Triclinic RbPbSbBr5Cl from first principles

This crystal was built from RbPbSbCl6 (P312) by replacing 83.3% of the Cl by Br in an ordered pattern.

How was it computed?
Structure relaxed by HSE06 in our DFT code. Relaxed separately: r2SCAN (our DFT code) and the machine-learned potential PET-MAD-S 1.6.

Computing times, on virtual CPUs of a shared AMD EPYC server
Method | k-points | One run
HSE06 (our DFT code) | 4×4×4 | 1.9 min on 4 CPUs
r2SCAN (our DFT code) | 4×4×4 | 2 min on 1 CPU
revTPSS (VASP) | 4×4×4 | not given
DD-r2SCANH (VASP) | 2×2×2 | not given
PET-MAD-S 1.6 | n/a | under 1 s on 1 CPU
One run is the wall time to compute the 9-atom cell from scratch, at fixed geometry with those k-points, plus any analysis of its bands, orbitals and charges, which differs between methods. One run of DD-r2SCANH (VASP) leaves out the run for its permittivity.

Spin-orbit coupling is left out of the properties listed below, though the crystal holds Pb and Sb. The formation energy's elemental references include the Br2 molecule.

Where are the atoms?
The crystal is triclinic (P1). Its primitive cell in extended XYZ format, in Å:
9
Lattice="7.6337 -0.022 0.0723 -3.8359 6.6055 -0.1534 0.0719 -0.1344 7.4145" pbc="T T T"
Br -0.91 6.508 1.921
Br 6.195 2.402 2.035
Br 2.392 4.012 2.014
Br 4.978 0.275 5.385
Br 1.646 2.198 5.378
Cl 4.897 4.014 5.161
Rb 3.86 6.461 0.019
Sb 3.847 2.149 3.781
Pb 0.005 4.341 3.63

What does the calculation predict?
Method | Band gap (eV) | Formation energy (eV/atom) | Volume per atom (Å³) | Harmonic-mean electron mass (m_e)
HSE06 | 3.57 | −1.143 | 41.45 | n/a
r2SCAN | 3.05 | −1.257 | 39.99 | 0.692
PET-MAD-S 1.6 | n/a | −1.268 | 40.02 | n/a

In HSE06 the gap is direct. The hybrid DD-r2SCANH in the program VASP disagrees on the band gap, giving 4.74 eV. VdW-DF3-opt1 in the program Quantum ESPRESSO has no result, as its relaxation didn't settle in 14 steps.

What is known of its stability?
At 0 K, HSE06 finds no imaginary vibration at the zone centre, though PBEsol in our DFT code finds a vibration that is very soft or unstable.